Relaxed structures: Ga6AlN3P4

In Ga6AlN3P4, every P atom was replaced by As or Sb. Each began in the structure of Ga6AlN3P4, and the atoms and the lattice relaxed within its symmetry.

Ga6AlN3P4 (R3m), relaxed in PBEsol (VASP):
{"group": "R3m", "cell": {"a": 3.566, "c": 61.618}, "sites": [["Al", "3a", 0, 0, 0.578], ["Ga", "3a", 0, 0, 0.1504], ["Ga", "3a", 0, 0, 0.2841], ["Ga", "3a", 0, 0, 0.4306], ["Ga", "3a", 0, 0, 0.7109], ["Ga", "3a", 0, 0, 0.8576], ["Ga", "3a", 0, 0, 0.991], ["N", "3a", 0, 0, 0.1819], ["N", "3a", 0, 0, 0.3156], ["N", "3a", 0, 0, 0.6086], ["P", "3a", 0, 0, 0.0291], ["P", "3a", 0, 0, 0.4681], ["P", "3a", 0, 0, 0.7486], ["P", "3a", 0, 0, 0.8954]]}

Ga6AlN3As4 (R3m), relaxed in r2SCAN (VASP):
{"group": "R3m", "cell": {"a": 3.669, "c": 63.347}, "sites": [["Al", "3a", 0, 0, 0.4209], ["As", "3a", 0, 0, 0.1039], ["As", "3a", 0, 0, 0.2516], ["As", "3a", 0, 0, 0.5311], ["As", "3a", 0, 0, 0.9722], ["Ga", "3a", 0, 0, 0.0109], ["Ga", "3a", 0, 0, 0.1421], ["Ga", "3a", 0, 0, 0.2899], ["Ga", "3a", 0, 0, 0.569], ["Ga", "3a", 0, 0, 0.7162], ["Ga", "3a", 0, 0, 0.848], ["N", "3a", 0, 0, 0.3913], ["N", "3a", 0, 0, 0.6856], ["N", "3a", 0, 0, 0.8174]]}

Ga6AlN3As4 (R3m), relaxed in PBEsol (VASP):
{"group": "R3m", "cell": {"a": 3.655, "c": 63.54}, "sites": [["Al", "3a", 0, 0, 0.4206], ["As", "3a", 0, 0, 0.1042], ["As", "3a", 0, 0, 0.2517], ["As", "3a", 0, 0, 0.5311], ["As", "3a", 0, 0, 0.9724], ["Ga", "3a", 0, 0, 0.011], ["Ga", "3a", 0, 0, 0.1423], ["Ga", "3a", 0, 0, 0.2898], ["Ga", "3a", 0, 0, 0.5689], ["Ga", "3a", 0, 0, 0.7161], ["Ga", "3a", 0, 0, 0.8478], ["N", "3a", 0, 0, 0.3911], ["N", "3a", 0, 0, 0.6856], ["N", "3a", 0, 0, 0.8174]]}

Ga6AlN3Sb4 (R3m), unstable to distortion according to a learned potential, relaxed in PBEsol (VASP):
{"group": "R3m", "cell": {"a": 3.812, "c": 68.496}, "sites": [["Al", "3a", 0, 0, 0.5831], ["Ga", "3a", 0, 0, 0.1557], ["Ga", "3a", 0, 0, 0.2839], ["Ga", "3a", 0, 0, 0.4323], ["Ga", "3a", 0, 0, 0.7094], ["Ga", "3a", 0, 0, 0.8568], ["Ga", "3a", 0, 0, 0.9848], ["N", "3a", 0, 0, 0.1836], ["N", "3a", 0, 0, 0.3121], ["N", "3a", 0, 0, 0.6101], ["Sb", "3a", 0, 0, 0.0245], ["Sb", "3a", 0, 0, 0.47], ["Sb", "3a", 0, 0, 0.7476], ["Sb", "3a", 0, 0, 0.896]]}

Ga6AlN3As4 (R3m), held on the lattice of Ga6AlN3P4, relaxed in r2SCAN (VASP):
{"group": "R3m", "cell": {"a": 3.579, "c": 61.548}, "sites": [["Al", "3a", 0, 0, 0.4207], ["As", "3a", 0, 0, 0.104], ["As", "3a", 0, 0, 0.2519], ["As", "3a", 0, 0, 0.5312], ["As", "3a", 0, 0, 0.9726], ["Ga", "3a", 0, 0, 0.0111], ["Ga", "3a", 0, 0, 0.1422], ["Ga", "3a", 0, 0, 0.29], ["Ga", "3a", 0, 0, 0.569], ["Ga", "3a", 0, 0, 0.7164], ["Ga", "3a", 0, 0, 0.8479], ["N", "3a", 0, 0, 0.3908], ["N", "3a", 0, 0, 0.6853], ["N", "3a", 0, 0, 0.8169]]}

Ga6AlN3As4 (R3m), held on the lattice of Ga6AlN3P4, relaxed in PBEsol (VASP):
{"group": "R3m", "cell": {"a": 3.567, "c": 61.591}, "sites": [["Al", "3a", 0, 0, 0.4205], ["As", "3a", 0, 0, 0.1042], ["As", "3a", 0, 0, 0.252], ["As", "3a", 0, 0, 0.5312], ["As", "3a", 0, 0, 0.9728], ["Ga", "3a", 0, 0, 0.0113], ["Ga", "3a", 0, 0, 0.1424], ["Ga", "3a", 0, 0, 0.2899], ["Ga", "3a", 0, 0, 0.5689], ["Ga", "3a", 0, 0, 0.7164], ["Ga", "3a", 0, 0, 0.8477], ["N", "3a", 0, 0, 0.3905], ["N", "3a", 0, 0, 0.6853], ["N", "3a", 0, 0, 0.8168]]}
